Relaxed structures: HgMoO4

In HgMoO4, every Hg atom was replaced by Cu or Sr. Each began in the structure of HgMoO4, and the atoms and the lattice relaxed within its symmetry.

HgMoO4 (C2/c), relaxed in r2SCAN (VASP):
{"group": "C2/c", "cell": {"a": 11.368, "b": 6.108, "c": 5.142, "beta": 112.08}, "sites": [["Hg", "4c", 0.25, 0.25, 0], ["Mo", "4e", 0, 0.1913, 0.25], ["O", "8f", 0.0977, 0.0897, 0.0357], ["O", "8f", 0.1133, 0.365, 0.4724]]}

HgMoO4 (C2/c), relaxed in PBEsol (VASP):
{"group": "C2/c", "cell": {"a": 11.323, "b": 6.077, "c": 5.133, "beta": 112.54}, "sites": [["Hg", "4c", 0.25, 0.25, 0], ["Mo", "4e", 0, 0.1899, 0.25], ["O", "8f", 0.0971, 0.0898, 0.0335], ["O", "8f", 0.115, 0.3651, 0.4731]]}

CuMoO4 (C2/c), spin-polarized, relaxed in PBEsol (VASP):
{"group": "C2/c", "cell": {"a": 10.442, "b": 6.256, "c": 4.67, "beta": 114.1}, "sites": [["Cu", "4c", 0.25, 0.25, 0], ["Mo", "4e", 0, 0.1805, 0.25], ["O", "8f", 0.1082, 0.0943, 0.6681], ["O", "8f", 0.1227, 0.3448, 0.1815]]}

SrMoO4 (I4/mcm), relaxed in r2SCAN (VASP):
{"group": "I4/mcm", "cell": {"a": 5.785, "c": 10.448}, "sites": [["Mo", "4b", 0, 0.5, 0.25], ["O", "16l", 0.1685, 0.3315, 0.3583], ["Sr", "4c", 0, 0, 0]]}

SrMoO4 (I4/mcm), relaxed in PBEsol (VASP):
{"group": "I4/mcm", "cell": {"a": 5.742, "c": 10.397}, "sites": [["Mo", "4b", 0, 0.5, 0.25], ["O", "16l", 0.1698, 0.3302, 0.1412], ["Sr", "4c", 0, 0, 0]]}

SrMoO4 (C2/c), held on the lattice of HgMoO4, relaxed in r2SCAN (VASP):
{"group": "C2/c", "cell": {"a": 11.368, "b": 6.11, "c": 5.142, "beta": 112.08}, "sites": [["Mo", "4e", 0, 0.2128, 0.25], ["O", "8f", 0.1043, 0.3868, 0.5104], ["O", "8f", 0.1106, 0.0531, 0.1559], ["Sr", "4c", 0.25, 0.25, 0]]}

SrMoO4 (C2/c), held on the lattice of HgMoO4, relaxed in PBEsol (VASP):
{"group": "C2/c", "cell": {"a": 11.323, "b": 6.077, "c": 5.133, "beta": 112.54}, "sites": [["Mo", "4e", 0, 0.2049, 0.25], ["O", "8f", 0.1045, 0.3842, 0.5066], ["O", "8f", 0.1117, 0.0478, 0.1512], ["Sr", "4c", 0.25, 0.25, 0]]}
